Relaxed structures: GeSi4

A uniaxial stress strained GeSi4 along [0001]. Positive strain is tensile. Indices refer to the conventional cell of the ordered crystal (R3m). On the cubic axes of the simpler crystal in which Si and Ge aren't told apart, [0001] is of the type <111>. The atoms and the rest of the lattice relaxed, so that the only stress is the imposed one.

GeSi4 (R3m), +1% uniaxial strain along [0001], relaxed in PBEsol (VASP):
{"group": "R3m", "cell": {"a": 3.866, "c": 47.885}, "sites": [["Ge", "3a", 0, 0, 0.1001], ["Ge", "3a", 0, 0, 0.2997], ["Si", "3a", 0, 0, 0.0496], ["Si", "3a", 0, 0, 0.2493], ["Si", "3a", 0, 0, 0.4509], ["Si", "3a", 0, 0, 0.5002], ["Si", "3a", 0, 0, 0.6506], ["Si", "3a", 0, 0, 0.6999], ["Si", "3a", 0, 0, 0.8501], ["Si", "3a", 0, 0, 0.8996]]}

GeSi4 (R3m), +2% uniaxial strain along [0001], relaxed in PBEsol (VASP):
{"group": "R3m", "cell": {"a": 3.86, "c": 48.359}, "sites": [["Ge", "3a", 0, 0, 0.1], ["Ge", "3a", 0, 0, 0.2996], ["Si", "3a", 0, 0, 0.0497], ["Si", "3a", 0, 0, 0.2494], ["Si", "3a", 0, 0, 0.451], ["Si", "3a", 0, 0, 0.5001], ["Si", "3a", 0, 0, 0.6506], ["Si", "3a", 0, 0, 0.6998], ["Si", "3a", 0, 0, 0.8502], ["Si", "3a", 0, 0, 0.8995]]}

GeSi4 (R3m), +3% uniaxial strain along [0001], relaxed in PBEsol (VASP):
{"group": "R3m", "cell": {"a": 3.854, "c": 48.833}, "sites": [["Ge", "3a", 0, 0, 0.0999], ["Ge", "3a", 0, 0, 0.2996], ["Si", "3a", 0, 0, 0.0498], ["Si", "3a", 0, 0, 0.2495], ["Si", "3a", 0, 0, 0.4511], ["Si", "3a", 0, 0, 0.5001], ["Si", "3a", 0, 0, 0.6507], ["Si", "3a", 0, 0, 0.6997], ["Si", "3a", 0, 0, 0.8502], ["Si", "3a", 0, 0, 0.8994]]}

GeSi4 (R3m), +3% uniaxial strain along [0001], other dimensions held, relaxed in PBEsol (VASP):
{"group": "R3m", "cell": {"a": 3.872, "c": 48.833}, "sites": [["Ge", "3a", 0, 0, 0.1], ["Ge", "3a", 0, 0, 0.2996], ["Si", "3a", 0, 0, 0.0498], ["Si", "3a", 0, 0, 0.2494], ["Si", "3a", 0, 0, 0.451], ["Si", "3a", 0, 0, 0.5001], ["Si", "3a", 0, 0, 0.6507], ["Si", "3a", 0, 0, 0.6998], ["Si", "3a", 0, 0, 0.8502], ["Si", "3a", 0, 0, 0.8994]]}
